Relaxed structures: Ba2F2BrI

In Ba2F2BrI, a fraction x of the Br atoms was replaced by Cl. Every composition used one cell of 12 atoms with 2 of these sites, and the atoms and the lattice relaxed.

Ba2F2BrI (P4mm), relaxed in PBEsol:
{"group": "P4mm", "cell": {"a": 4.5, "c": 7.844}, "sites": [["Ba", "1a", 0, 0, 0.832], ["Ba", "1b", 0.5, 0.5, 0.1871], ["Br", "1a", 0, 0, 0.3336], ["F", "2c", 0, 0.5, 0.004], ["I", "1b", 0.5, 0.5, 0.6394]]}

Ba2F2ClI (P4mm), relaxed in PBEsol:
{"group": "P4mm", "cell": {"a": 4.406, "c": 8.087}, "sites": [["Ba", "1a", 0, 0, 0.197], ["Ba", "1b", 0.5, 0.5, 0.8415], ["Cl", "1b", 0.5, 0.5, 0.3097], ["F", "2c", 0, 0.5, 0.0084], ["I", "1a", 0, 0, 0.6351]]}
